Relaxed structures: Mg2Rh5B2Ge

The amount of Zn in Mg2Rh5B2Ge was varied, by putting it in place of one Mg atom in cells of 40 and 20 atoms. In each cell the atoms and the lattice relaxed.

Mg2Rh5B2Ge (P4/mbm), relaxed in r2SCAN:
{"group": "P4/mbm", "cell": {"a": 9.332, "c": 2.908}, "sites": [["B", "4g", 0.125, 0.375, 0], ["Ge", "2a", 0, 0, 0], ["Mg", "4g", 0.1744, 0.6744, 0], ["Rh", "2c", 0, 0.5, 0.5], ["Rh", "8j", 0.0727, 0.213, 0.5]]}

Mg2Rh5B2Ge (P4/mbm), relaxed in PBEsol:
{"group": "P4/mbm", "cell": {"a": 9.304, "c": 2.894}, "sites": [["B", "4g", 0.1248, 0.3752, 0], ["Ge", "2a", 0, 0, 0], ["Mg", "4g", 0.1746, 0.6746, 0], ["Rh", "2c", 0, 0.5, 0.5], ["Rh", "8j", 0.0723, 0.213, 0.5]]}

Mg2Rh5B2Ge (P4/mbm), relaxed in r2SCAN+SOC:
{"group": "P4/mbm", "cell": {"a": 9.332, "c": 2.908}, "sites": [["B", "4g", 0.125, 0.375, 0], ["Ge", "2a", 0, 0, 0], ["Mg", "4g", 0.1744, 0.6744, 0], ["Rh", "2c", 0, 0.5, 0.5], ["Rh", "8j", 0.0727, 0.213, 0.5]]}

Mg2Rh5B2Ge (P4/mbm), relaxed in HSE06:
{"group": "P4/mbm", "cell": {"a": 9.302, "c": 2.891}, "sites": [["B", "4g", 0.1248, 0.3752, 0], ["Ge", "2a", 0, 0, 0], ["Mg", "4g", 0.1744, 0.6744, 0], ["Rh", "2c", 0, 0.5, 0.5], ["Rh", "8j", 0.0727, 0.2129, 0.5]]}

Zn substituting for Mg in Mg2Rh5B2Ge (P4/mbm), 12.5% Zn, relaxed in r2SCAN:
{"group": "Amm2", "cell": {"a": 5.804, "b": 13.204, "c": 13.173}, "sites": [["B", "2a", 0, 0, 0.1245], ["B", "2a", 0, 0, 0.8753], ["B", "2b", 0.5, 0, 0.1248], ["B", "2b", 0.5, 0, 0.8738], ["B", "4d", 0, 0.126, 0.4994], ["B", "4e", 0.5, 0.1245, 0.501], ["Ge", "4d", 0, 0.2485, 0.2504], ["Ge", "4e", 0.5, 0.2497, 0.25], ["Mg", "2a", 0, 0, 0.3262], ["Mg", "2b", 0.5, 0, 0.3272], ["Mg", "2b", 0.5, 0, 0.6746], ["Mg", "4d", 0, 0.1742, 0.9996], ["Mg", "4e", 0.5, 0.1746, 0.9995], ["Rh", "4c", 0.2469, 0, 0.5032], ["Rh", "4c", 0.2505, 0, 0.9991], ["Rh", "8f", 0.248, 0.1069, 0.8181], ["Rh", "8f", 0.2489, 0.1802, 0.6075], ["Rh", "8f", 0.2501, 0.1069, 0.1795], ["Rh", "8f", 0.2506, 0.1794, 0.3931], ["Zn", "2a", 0, 0, 0.6764]]}

Zn substituting for Mg in Mg2Rh5B2Ge (P4/mbm), 12.5% Zn, relaxed in PBEsol:
{"group": "Amm2", "cell": {"a": 5.777, "b": 13.165, "c": 13.131}, "sites": [["B", "2a", 0, 0, 0.1243], ["B", "2a", 0, 0, 0.8752], ["B", "2b", 0.5, 0, 0.1245], ["B", "2b", 0.5, 0, 0.8739], ["B", "4d", 0, 0.1258, 0.4996], ["B", "4e", 0.5, 0.1243, 0.501], ["Ge", "4d", 0, 0.2485, 0.2505], ["Ge", "4e", 0.5, 0.2496, 0.25], ["Mg", "2a", 0, 0, 0.3261], ["Mg", "2b", 0.5, 0, 0.327], ["Mg", "2b", 0.5, 0, 0.6748], ["Mg", "4d", 0, 0.1744, 0.9995], ["Mg", "4e", 0.5, 0.1748, 0.9995], ["Rh", "4c", 0.2467, 0, 0.5033], ["Rh", "4c", 0.2505, 0, 0.999], ["Rh", "8f", 0.2479, 0.107, 0.8182], ["Rh", "8f", 0.2489, 0.1798, 0.6079], ["Rh", "8f", 0.2502, 0.1071, 0.1793], ["Rh", "8f", 0.2507, 0.1792, 0.3929], ["Zn", "2a", 0, 0, 0.6763]]}

Zn substituting for Mg in Mg2Rh5B2Ge (P4/mbm), 12.5% Zn, relaxed in r2SCAN+SOC:
{"group": "Amm2", "cell": {"a": 5.804, "b": 13.205, "c": 13.173}, "sites": [["B", "2a", 0, 0, 0.1245], ["B", "2a", 0, 0, 0.8754], ["B", "2b", 0.5, 0, 0.1248], ["B", "2b", 0.5, 0, 0.8738], ["B", "4d", 0, 0.126, 0.4994], ["B", "4e", 0.5, 0.1244, 0.501], ["Ge", "4d", 0, 0.2485, 0.2504], ["Ge", "4e", 0.5, 0.2497, 0.25], ["Mg", "2a", 0, 0, 0.3262], ["Mg", "2b", 0.5, 0, 0.3272], ["Mg", "2b", 0.5, 0, 0.6746], ["Mg", "4d", 0, 0.1742, 0.9996], ["Mg", "4e", 0.5, 0.1746, 0.9995], ["Rh", "4c", 0.2469, 0, 0.5032], ["Rh", "4c", 0.2505, 0, 0.9991], ["Rh", "8f", 0.248, 0.1069, 0.8181], ["Rh", "8f", 0.2489, 0.1802, 0.6076], ["Rh", "8f", 0.2501, 0.1069, 0.1795], ["Rh", "8f", 0.2506, 0.1794, 0.393], ["Zn", "2a", 0, 0, 0.6764]]}

Zn substituting for Mg in Mg2Rh5B2Ge (P4/mbm), 12.5% Zn, relaxed in HSE06:
{"group": "Amm2", "cell": {"a": 5.771, "b": 13.159, "c": 13.136}, "sites": [["B", "2a", 0, 0, 0.1245], ["B", "2a", 0, 0, 0.8752], ["B", "2b", 0.5, 0, 0.1246], ["B", "2b", 0.5, 0, 0.8743], ["B", "4d", 0, 0.1255, 0.4997], ["B", "4e", 0.5, 0.1246, 0.5008], ["Ge", "4d", 0, 0.2488, 0.2504], ["Ge", "4e", 0.5, 0.2498, 0.25], ["Mg", "2a", 0, 0, 0.3261], ["Mg", "2b", 0.5, 0, 0.3268], ["Mg", "2b", 0.5, 0, 0.6746], ["Mg", "4d", 0, 0.1743, 0.9997], ["Mg", "4e", 0.5, 0.1746, 0.9995], ["Rh", "4c", 0.2477, 0, 0.5023], ["Rh", "4c", 0.2503, 0, 0.9993], ["Rh", "8f", 0.2485, 0.107, 0.8186], ["Rh", "8f", 0.2492, 0.1802, 0.6075], ["Rh", "8f", 0.2501, 0.107, 0.1796], ["Rh", "8f", 0.2503, 0.1796, 0.393], ["Zn", "2a", 0, 0, 0.6759]]}

Zn substituting for Mg in Mg2Rh5B2Ge (P4/mbm), 25% Zn, relaxed in r2SCAN:
20
Lattice="0 0 2.8977 9.3193 -0.0285 0 -0.0285 9.3193 0" pbc="T T T"
Ge 9.305 -0.005 0
B 5.814 1.14 0
Mg 3.018 1.604 0
Mg 7.708 3.034 0
B 1.165 3.494 0
Ge 4.669 4.631 0
B 8.139 5.81 0
Zn 1.63 6.304 0
Mg 6.249 7.664 0
B 3.457 8.131 0
Rh 7.319 0.654 1.449
Rh 0.662 2 1.449
Rh 5.328 2.645 1.449
Rh 2.682 3.964 1.449
Rh 0.058 4.731 1.449
Rh 6.645 5.307 1.449
Rh 3.916 6.597 1.449
Rh 8.61 7.327 1.449
Rh 1.923 8.59 1.449
Rh 4.611 9.285 1.449

Zn substituting for Mg in Mg2Rh5B2Ge (P4/mbm), 25% Zn, relaxed in PBEsol:
20
Lattice="0 0 2.8845 9.2886 -0.0302 0 -0.0302 9.2886 0" pbc="T T T"
Ge 9.274 -0.006 0
B 5.791 1.131 0
Mg 3.006 1.599 0
Mg 7.681 3.022 0
B 1.158 3.486 0
Ge 4.654 4.615 0
B 8.115 5.788 0
Zn 1.624 6.283 0
Mg 6.228 7.635 0
B 3.444 8.103 0
Rh 7.295 0.647 1.442
Rh 0.656 1.994 1.442
Rh 5.307 2.636 1.442
Rh 2.672 3.959 1.442
Rh 0.06 4.719 1.442
Rh 6.623 5.286 1.442
Rh 3.901 6.573 1.442
Rh 8.588 7.301 1.442
Rh 1.914 8.56 1.442
Rh 4.593 9.253 1.442

Zn substituting for Mg in Mg2Rh5B2Ge (P4/mbm), 25% Zn, relaxed in r2SCAN+SOC:
20
Lattice="0 0 2.8979 9.3195 -0.0287 0 -0.0287 9.3195 0" pbc="T T T"
Ge 9.305 -0.005 0
B 5.813 1.139 0
Mg 3.018 1.604 0
Mg 7.708 3.034 0
B 1.164 3.494 0
Ge 4.669 4.631 0
B 8.14 5.81 0
Zn 1.63 6.304 0
Mg 6.249 7.664 0
B 3.457 8.131 0
Rh 7.319 0.654 1.449
Rh 0.661 2 1.449
Rh 5.328 2.645 1.449
Rh 2.682 3.965 1.449
Rh 0.057 4.732 1.449
Rh 6.645 5.307 1.449
Rh 3.916 6.597 1.449
Rh 8.61 7.327 1.449
Rh 1.923 8.59 1.449
Rh 4.611 9.285 1.449

Zn substituting for Mg in Mg2Rh5B2Ge (P4/mbm), 25% Zn, relaxed in HSE06:
20
Lattice="0 0 2.8819 9.2909 -0.0201 0 -0.0201 9.2909 0" pbc="T T T"
Ge 9.28 -0.002 0
B 5.796 1.141 0
Mg 3.013 1.604 0
Mg 7.681 3.026 0
B 1.162 3.486 0
Ge 4.654 4.624 0
B 8.121 5.797 0
Zn 1.623 6.279 0
Mg 6.24 7.649 0
B 3.458 8.113 0
Rh 7.302 0.659 1.441
Rh 0.667 1.988 1.441
Rh 5.314 2.646 1.441
Rh 2.673 3.959 1.441
Rh 0.039 4.695 1.441
Rh 6.624 5.302 1.441
Rh 3.923 6.588 1.441
Rh 8.594 7.309 1.441
Rh 1.933 8.579 1.441
Rh 4.61 9.266 1.441
